Crystal record: AuBiOS (Cmme)

The starting structure is a calculated one from the Open Quantum Materials Database.

The geometry is from r2SCAN (our DFT code, 500 eV cutoff) under symmetry constraints. Values from PBEsol (our DFT code), the machine-learned potential MACE-MPA-0 and the hybrid HSE06 (our DFT code) follow a separate relaxation.

Computing times, on virtual CPUs of a shared AMD EPYC server
Method | k-points | One run
r2SCAN (our DFT code) | 9×9×4 | 68 s on 1 CPU
r2SCAN (VASP) | 9×9×4 | not given
PBEsol (our DFT code) | 9×9×4 | 41 s on 1 CPU
v2-sregTM (VASP) | 9×9×4 | not given
r2SCAN+D4 (VASP) | 9×9×4 | not given
HSE06 (our DFT code) | 9×9×4 | 59 s on 6 CPUs
MACE-MPA-0 | n/a | under 1 s on 1 CPU
One run is the wall time to compute the 8-atom cell from scratch, at fixed geometry with those k-points, plus any analysis of its bands, orbitals and charges, which differs between methods.

The formation energy's elemental references include the S8 molecule. HSE06 tends to make a metal's bands too wide and its moments too large, so a GGA is often nearer to measurement. The density of states is a broadened average over interpolated bands, and can be 20% or more from the value at the Fermi level itself.

Orthorhombic, Cmme (No. 67), with a = 5.640 Å, b = 5.665 Å, c = 9.235 Å
O 4b (1/4, 0, 1/2)
S 4g (0, 3/4, 0.209)
Au 4e (1/4, 1/4, 0)
Bi 4g (0, 1/4, 0.367)

Property | Method and value
Formation energy (eV/atom) | r2SCAN gives −0.694, PBEsol gives −0.664, MACE-MPA-0 gives −0.676, HSE06 gives −0.568
Bulk modulus (GPa) | PBEsol gives 91
Density of states within 0.4 eV of E_F (states/eV per atom) | r2SCAN gives 0.04, PBEsol gives 0.06, HSE06 gives 0.02
Shear modulus (GPa) | PBEsol gives 28

At 0 K, PBEsol finds no imaginary vibration at the zone centre, though HSE06 finds it unstable, with imaginary vibration at the zone centre (down to 34i cm⁻¹).